Crystal record: Ti2Co3Ga (R-3m)

Ti2Co3Ga was derived from Sc2Co3Ga (R-3m) by replacing Sc by Ti.

The geometry is from r2SCAN (VASP, 450 eV cutoff) under symmetry constraints. Single-point runs followed with BEEF-vdW (VASP). Values from PBEsol (GPAW) and the machine-learned potential MACE-MPA-0 follow a separate relaxation.

Computing times, on virtual CPUs of a shared Intel Xeon server
Method | k-points | One run
r2SCAN (VASP) | 9×9×9 | not given
r2SCAN (GPAW) | 9×9×9 | 2.1 min on 6 CPUs
PBEsol (GPAW) | 9×9×9 | 1.9 min on 2 CPUs
BEEF-vdW (VASP) | 9×9×9 | not given
MACE-MPA-0 | n/a | under 1 s on 1 CPU
One run is the wall time to compute the 6-atom cell from scratch, at fixed geometry with those k-points, plus any analysis of its bands, orbitals and charges, which differs between methods.

The properties listed below are for a state with no moment on Co. BEEF-vdW is a GGA with nonlocal correlation for dispersion forces, fitted with surface chemistry in mind. The density of states is a broadened average over interpolated bands, and can be 20% or more from the value at the Fermi level itself.

The crystal is trigonal, R-3m (No. 166, hexagonal axes), with a = 4.812 Å, c = 11.285 Å. Its sites are Ti 6c (0, 0, 0.3757); Co 9d (0, 1/2, 1/2); Ga 3a (0, 0, 0).

Property | r2SCAN | PBEsol | MACE-MPA-0 | BEEF-vdW
Formation energy (eV/atom) | −0.275 | −0.397 | −0.376 | n/a
Volume per atom (Å³) | 12.57 | 12.51 | 12.96 | n/a
Bulk modulus (GPa) | n/a | n/a | 180 | n/a
Density of states at E_F (states/eV per atom) | 0.89 | 0.99 | n/a | 0.97

It has no band gap in r2SCAN, and the states at the Fermi level are mainly Co d and Ti d.

At 0 K, MACE-MPA-0 finds no imaginary vibration in a supercell of 48 atoms.